Relaxed structures: SnGe2N4

In SnGe2N4, every Ge atom was replaced by Zr or Hf. Each began in the structure of SnGe2N4, and the atoms and the lattice relaxed within its symmetry.

SnHf2N4 (Imma), held on the lattice of SnGe2N4, relaxed in PBE (Quantum ESPRESSO):
{"group": "Imma", "cell": {"a": 6.071, "b": 6.116, "c": 8.591}, "sites": [["Hf", "4d", 0.25, 0.25, 0.75], ["Hf", "4e", 0, 0.25, 0.1269], ["N", "8h", 0, 0.0156, 0.7457], ["N", "8i", 0.2328, 0.25, 0.5052], ["Sn", "4b", 0, 0, 0.5]]}
